Relaxed structures: PbZn3S2Se2

In PbZn3S2Se2, every Pb atom was replaced by Mg, Cd or Sn. Each began in the structure of PbZn3S2Se2, and the atoms and the lattice relaxed within its symmetry.

PbZn3S2Se2 (Cmm2), relaxed in r2SCAN (GPAW):
{"group": "Cmm2", "cell": {"a": 7.816, "b": 9.062, "c": 5.347}, "sites": [["Pb", "2a", 0, 0, 0.9058], ["S", "4e", 0, 0.2961, 0.7432], ["Se", "4d", 0.2473, 0, 0.2843], ["Zn", "2b", 0, 0.5, 0.0093], ["Zn", "4c", 0.25, 0.25, 0.5149]]}

PbZn3S2Se2 (Cmm2), relaxed in PBEsol+D3(BJ) (SIESTA) (doubtful: it relaxed to a cell whose proportions differ from the given one's by over 8%):
{"group": "Cmm2", "cell": {"a": 7.783, "b": 9.208, "c": 4.933}, "sites": [["Pb", "2a", 0, 0, 0.8722], ["S", "4e", 0, 0.2949, 0.7523], ["Se", "4d", 0.2423, 0, 0.293], ["Zn", "2b", 0, 0.5, 0.0155], ["Zn", "4c", 0.25, 0.25, 0.5108]]}

CdZn3S2Se2 (Cmm2), relaxed in PBEsol (VASP):
{"group": "Cmm2", "cell": {"a": 7.916, "b": 7.962, "c": 5.613}, "sites": [["Cd", "2a", 0, 0, 0.987], ["S", "4e", 0, 0.2625, 0.7386], ["Se", "4d", 0.2384, 0.5, 0.2626], ["Zn", "2b", 0, 0.5, 0.9852], ["Zn", "4c", 0.25, 0.25, 0.5127]]}

CdZn3S2Se2 (Cmm2), relaxed in r2SCAN (GPAW):
{"group": "Cmm2", "cell": {"a": 7.947, "b": 7.997, "c": 5.634}, "sites": [["Cd", "2a", 0, 0, 0.9866], ["S", "4e", 0, 0.263, 0.7385], ["Se", "4d", 0.2386, 0.5, 0.2628], ["Zn", "2b", 0, 0.5, 0.9863], ["Zn", "4c", 0.25, 0.25, 0.5122]]}

SnZn3S2Se2 (Cmm2), relaxed in r2SCAN (GPAW):
{"group": "Cmm2", "cell": {"a": 7.753, "b": 9.1, "c": 5.243}, "sites": [["S", "4e", 0, 0.2925, 0.7511], ["Se", "4d", 0.2434, 0, 0.2796], ["Sn", "2a", 0, 0, 0.9038], ["Zn", "2b", 0, 0.5, 0.005], ["Zn", "4c", 0.25, 0.25, 0.515]]}

SnZn3S2Se2 (Cmm2), relaxed in PBEsol+D3(BJ) (SIESTA) (doubtful: it relaxed to a cell whose proportions differ from the given one's by over 8%):
{"group": "Cmm2", "cell": {"a": 7.741, "b": 9.247, "c": 4.815}, "sites": [["S", "4e", 0, 0.2885, 0.762], ["Se", "4d", 0.2416, 0, 0.2901], ["Sn", "2a", 0, 0, 0.8748], ["Zn", "2b", 0, 0.5, 0.0039], ["Zn", "4c", 0.25, 0.25, 0.5085]]}

CdZn3S2Se2 (Cmm2), held on the lattice of PbZn3S2Se2, relaxed in PBEsol (VASP):
{"group": "Cmm2", "cell": {"a": 7.792, "b": 9.064, "c": 5.247}, "sites": [["Cd", "2a", 0, 0, 0.9593], ["S", "4e", 0, 0.2637, 0.7498], ["Se", "4d", 0.2428, 0.5, 0.2757], ["Zn", "2b", 0, 0.5, 0.9819], ["Zn", "4c", 0.25, 0.25, 0.5039]]}

CdZn3S2Se2 (Cmm2), held on the lattice of PbZn3S2Se2, relaxed in r2SCAN (GPAW):
{"group": "Cmm2", "cell": {"a": 7.815, "b": 9.064, "c": 5.347}, "sites": [["Cd", "2a", 0, 0, 0.9592], ["S", "4e", 0, 0.264, 0.7484], ["Se", "4d", 0.2433, 0.5, 0.2739], ["Zn", "2b", 0, 0.5, 0.9859], ["Zn", "4c", 0.25, 0.25, 0.5052]]}
